Monoclinic In6BAsP2Sb4 from first principles

This crystal was derived from In6GaAs3Sb4 (Cm; itself made from InSb by substitution) by replacing 66.7% of the As by P in an ordered pattern, then replacing Ga by B.

Method
r2SCAN: meta-GGA DFT (VASP), gave the structure
HSE06: hybrid DFT (VASP), at the r2SCAN geometry
PBEsol: plane-wave DFT (VASP), relaxed for itself

Computing times, on virtual CPUs of a shared Intel Xeon server
Method | k-points | One run
r2SCAN (VASP) | 6×6×3 | 3 min on 16 CPUs
PBEsol (VASP) | 6×6×3 | 3.6 min on 8 CPUs
HSE06 (VASP) | 4×4×2 | 38 min on 16 CPUs
One run is the wall time to compute the 14-atom cell from scratch, at fixed geometry with those k-points, plus any analysis of its bands, orbitals and charges, which differs between methods.

A machine-learned potential finds that this structure, once disturbed, distorts and gains at least 21 meV per atom. Spin-orbit coupling is left out of the properties listed below, though the crystal holds Sb. The formation energy's elemental references include orthorhombic P.

Structure
The crystal is monoclinic (Cm). Its primitive cell in POSCAR format:
In6BAsP2Sb4
1.0
0 -4.346 0
-9.4324 2.173 -0.0215
3.9491 0 -9.7455
B P As In Sb
1 2 1 6 4
Direct
0.7133 0.4267 0.1254
0.7137 0.4273 0.9389
0.573 0.146 0.4516
0.1628 0.3255 0.1624
0.0176 0.0352 0.9979
0.5886 0.1772 0.7087
0.1331 0.2663 0.3952
0.2805 0.5609 0.9024
0.8436 0.6873 0.5706
0.43 0.86 0.3023
0.2696 0.5393 0.6277
0.8339 0.6678 0.2979
0.4388 0.8777 0.0445
0.0014 0.0029 0.7244

Stability
At 0 K, the machine-learned potential PET-MAD-S 1.6 finds it unstable, with imaginary vibration at the zone centre (down to 112i cm⁻¹).

Properties
Property | Method and value
Band gap (eV) | r2SCAN gives 0.00, HSE06 gives 0.17, PBEsol gives 0.00
Formation energy (eV/atom) | r2SCAN gives −0.083, PBEsol gives 0.055
Volume per atom (Å³) | r2SCAN gives 28.56, PBEsol gives 27.93

It has no band gap in r2SCAN.